Relaxed structures: ScGaAlN3

In ScGaAlN3, one N atom in 18 (next to 3 Al and 1 Sc) was replaced by C, O or P. All runs used one cell of 36 atoms, in which the atoms and the lattice relaxed.

C substituting for N (next to 3 Al and 1 Sc) in ScGaAlN3 (P63mc), 1 in 18, spin-polarized, relaxed in r2SCAN:
{"group": "P31m", "cell": {"a": 5.676, "c": 15.669}, "sites": [["Al", "1a", 0, 0, 0.1629], ["Al", "2b", "1/3", "2/3", 0.1628], ["Al", "3c", 0, 0.349, 0.6633], ["C", "1a", 0, 0, 0.6921], ["Ga", "1a", 0, 0, 0.5057], ["Ga", "2b", "1/3", "2/3", 0.5034], ["Ga", "3c", 0, 0.3327, 0.0043], ["N", "1a", 0, 0, 0.0419], ["N", "1a", 0, 0, 0.381], ["N", "2b", "1/3", "2/3", 0.0416], ["N", "2b", "1/3", "2/3", 0.3795], ["N", "2b", "1/3", "2/3", 0.6981], ["N", "3c", 0, 0.3314, 0.8801], ["N", "3c", 0, 0.3332, 0.1975], ["N", "3c", 0, 0.3356, 0.5413], ["Sc", "1a", 0, 0, 0.8326], ["Sc", "2b", "1/3", "2/3", 0.8349], ["Sc", "3c", 0, 0.3325, 0.3345]]}

C substituting for N (next to 3 Al and 1 Sc) in ScGaAlN3 (P63mc), 1 in 18, spin-polarized, relaxed in PBEsol:
{"group": "P31m", "cell": {"a": 5.672, "c": 15.606}, "sites": [["Al", "1a", 0, 0, 0.1636], ["Al", "2b", "1/3", "2/3", 0.1634], ["Al", "3c", 0, 0.3487, 0.6641], ["C", "1a", 0, 0, 0.6915], ["Ga", "1a", 0, 0, 0.506], ["Ga", "2b", "1/3", "2/3", 0.5033], ["Ga", "3c", 0, 0.3324, 0.004], ["N", "1a", 0, 0, 0.0418], ["N", "1a", 0, 0, 0.3805], ["N", "2b", "1/3", "2/3", 0.0413], ["N", "2b", "1/3", "2/3", 0.3789], ["N", "2b", "1/3", "2/3", 0.6987], ["N", "3c", 0, 0.3309, 0.8793], ["N", "3c", 0, 0.3333, 0.1981], ["N", "3c", 0, 0.3357, 0.5411], ["Sc", "1a", 0, 0, 0.8318], ["Sc", "2b", "1/3", "2/3", 0.835], ["Sc", "3c", 0, 0.3324, 0.3346]]}

C substituting for N (next to 3 Al and 1 Sc) in ScGaAlN3 (P63mc), 1 in 18, spin-polarized, relaxed in r2SCAN+D3(BJ):
{"group": "P31m", "cell": {"a": 5.659, "c": 15.612}, "sites": [["Al", "1a", 0, 0, 0.837], ["Al", "2b", "1/3", "2/3", 0.8371], ["Al", "3c", 0, 0.6511, 0.3366], ["C", "1a", 0, 0, 0.308], ["Ga", "1a", 0, 0, 0.4942], ["Ga", "2b", "1/3", "2/3", 0.4965], ["Ga", "3c", 0, 0.6674, 0.9957], ["N", "1a", 0, 0, 0.619], ["N", "1a", 0, 0, 0.958], ["N", "2b", "1/3", "2/3", 0.3019], ["N", "2b", "1/3", "2/3", 0.6205], ["N", "2b", "1/3", "2/3", 0.9585], ["N", "3c", 0, 0.6644, 0.4587], ["N", "3c", 0, 0.6668, 0.8026], ["N", "3c", 0, 0.6687, 0.1199], ["Sc", "1a", 0, 0, 0.1676], ["Sc", "2b", "1/3", "2/3", 0.1651], ["Sc", "3c", 0, 0.6675, 0.6655]]}

O substituting for N (next to 3 Al and 1 Sc) in ScGaAlN3 (P63mc), 1 in 18, spin-polarized, relaxed in r2SCAN:
{"group": "P31m", "cell": {"a": 5.625, "c": 15.895}, "sites": [["Al", "1a", 0, 0, 0.8373], ["Al", "2b", "1/3", "2/3", 0.8375], ["Al", "3c", 0, 0.6554, 0.34], ["Ga", "1a", 0, 0, 0.4986], ["Ga", "2b", "1/3", "2/3", 0.4979], ["Ga", "3c", 0, 0.6672, 0.9949], ["N", "1a", 0, 0, 0.6195], ["N", "1a", 0, 0, 0.9565], ["N", "2b", "1/3", "2/3", 0.3044], ["N", "2b", "1/3", "2/3", 0.6189], ["N", "2b", "1/3", "2/3", 0.9569], ["N", "3c", 0, 0.6665, 0.8022], ["N", "3c", 0, 0.6684, 0.4578], ["N", "3c", 0, 0.6688, 0.1172], ["O", "1a", 0, 0, 0.3083], ["Sc", "1a", 0, 0, 0.1642], ["Sc", "2b", "1/3", "2/3", 0.1633], ["Sc", "3c", 0, 0.6663, 0.6672]]}

O substituting for N (next to 3 Al and 1 Sc) in ScGaAlN3 (P63mc), 1 in 18, spin-polarized, relaxed in PBEsol:
{"group": "P31m", "cell": {"a": 5.625, "c": 15.823}, "sites": [["Al", "1a", 0, 0, 0.1633], ["Al", "2b", "1/3", "2/3", 0.163], ["Al", "3c", 0, 0.3444, 0.6609], ["Ga", "1a", 0, 0, 0.5014], ["Ga", "2b", "1/3", "2/3", 0.5022], ["Ga", "3c", 0, 0.3328, 0.0049], ["N", "1a", 0, 0, 0.0431], ["N", "1a", 0, 0, 0.3796], ["N", "2b", "1/3", "2/3", 0.0425], ["N", "2b", "1/3", "2/3", 0.3803], ["N", "2b", "1/3", "2/3", 0.6968], ["N", "3c", 0, 0.3309, 0.8818], ["N", "3c", 0, 0.3316, 0.542], ["N", "3c", 0, 0.3336, 0.1981], ["O", "1a", 0, 0, 0.6929], ["Sc", "1a", 0, 0, 0.8353], ["Sc", "2b", "1/3", "2/3", 0.8365], ["Sc", "3c", 0, 0.3337, 0.3328]]}

O substituting for N (next to 3 Al and 1 Sc) in ScGaAlN3 (P63mc), 1 in 18, spin-polarized, relaxed in r2SCAN+D3(BJ):
{"group": "P31m", "cell": {"a": 5.606, "c": 15.841}, "sites": [["Al", "1a", 0, 0, 0.8372], ["Al", "2b", "1/3", "2/3", 0.8375], ["Al", "3c", 0, 0.6556, 0.3398], ["Ga", "1a", 0, 0, 0.4986], ["Ga", "2b", "1/3", "2/3", 0.4978], ["Ga", "3c", 0, 0.6672, 0.9948], ["N", "1a", 0, 0, 0.6195], ["N", "1a", 0, 0, 0.9565], ["N", "2b", "1/3", "2/3", 0.3044], ["N", "2b", "1/3", "2/3", 0.6189], ["N", "2b", "1/3", "2/3", 0.957], ["N", "3c", 0, 0.6665, 0.8023], ["N", "3c", 0, 0.6685, 0.4578], ["N", "3c", 0, 0.6689, 0.1172], ["O", "1a", 0, 0, 0.3083], ["Sc", "1a", 0, 0, 0.1645], ["Sc", "2b", "1/3", "2/3", 0.1634], ["Sc", "3c", 0, 0.6663, 0.6673]]}

P substituting for N (next to 3 Al and 1 Sc) in ScGaAlN3 (P63mc), 1 in 18, relaxed in r2SCAN:
{"group": "P31m", "cell": {"a": 5.708, "c": 15.894}, "sites": [["Al", "1a", 0, 0, 0.84], ["Al", "2b", "1/3", "2/3", 0.8338], ["Al", "3c", 0, 0.628, 0.3454], ["Ga", "1a", 0, 0, 0.4973], ["Ga", "2b", "1/3", "2/3", 0.5034], ["Ga", "3c", 0, 0.6493, 0.9919], ["N", "1a", 0, 0, 0.6206], ["N", "1a", 0, 0, 0.963], ["N", "2b", "1/3", "2/3", 0.3098], ["N", "2b", "1/3", "2/3", 0.6257], ["N", "2b", "1/3", "2/3", 0.952], ["N", "3c", 0, 0.6422, 0.1137], ["N", "3c", 0, 0.6614, 0.4652], ["N", "3c", 0, 0.6703, 0.8025], ["P", "1a", 0, 0, 0.2866], ["Sc", "1a", 0, 0, 0.1248], ["Sc", "2b", "1/3", "2/3", 0.1699], ["Sc", "3c", 0, 0.6701, 0.6673]]}

P substituting for N (next to 3 Al and 1 Sc) in ScGaAlN3 (P63mc), 1 in 18, relaxed in PBEsol:
{"group": "P31m", "cell": {"a": 5.701, "c": 15.844}, "sites": [["Al", "1a", 0, 0, 0.8397], ["Al", "2b", "1/3", "2/3", 0.833], ["Al", "3c", 0, 0.6279, 0.3451], ["Ga", "1a", 0, 0, 0.4973], ["Ga", "2b", "1/3", "2/3", 0.5039], ["Ga", "3c", 0, 0.6492, 0.9921], ["N", "1a", 0, 0, 0.621], ["N", "1a", 0, 0, 0.9636], ["N", "2b", "1/3", "2/3", 0.309], ["N", "2b", "1/3", "2/3", 0.6266], ["N", "2b", "1/3", "2/3", 0.952], ["N", "3c", 0, 0.6423, 0.1143], ["N", "3c", 0, 0.6614, 0.4656], ["N", "3c", 0, 0.6706, 0.8021], ["P", "1a", 0, 0, 0.2858], ["Sc", "1a", 0, 0, 0.124], ["Sc", "2b", "1/3", "2/3", 0.1699], ["Sc", "3c", 0, 0.6704, 0.6675]]}

P substituting for N (next to 3 Al and 1 Sc) in ScGaAlN3 (P63mc), 1 in 18, relaxed in r2SCAN+D3(BJ):
{"group": "P31m", "cell": {"a": 5.689, "c": 15.839}, "sites": [["Al", "1a", 0, 0, 0.8401], ["Al", "2b", "1/3", "2/3", 0.8337], ["Al", "3c", 0, 0.6283, 0.3454], ["Ga", "1a", 0, 0, 0.4972], ["Ga", "2b", "1/3", "2/3", 0.5034], ["Ga", "3c", 0, 0.6491, 0.9919], ["N", "1a", 0, 0, 0.6205], ["N", "1a", 0, 0, 0.9632], ["N", "2b", "1/3", "2/3", 0.3099], ["N", "2b", "1/3", "2/3", 0.6257], ["N", "2b", "1/3", "2/3", 0.9519], ["N", "3c", 0, 0.6418, 0.1137], ["N", "3c", 0, 0.6616, 0.4653], ["N", "3c", 0, 0.6704, 0.8026], ["P", "1a", 0, 0, 0.2863], ["Sc", "1a", 0, 0, 0.1244], ["Sc", "2b", "1/3", "2/3", 0.1702], ["Sc", "3c", 0, 0.6702, 0.6674]]}
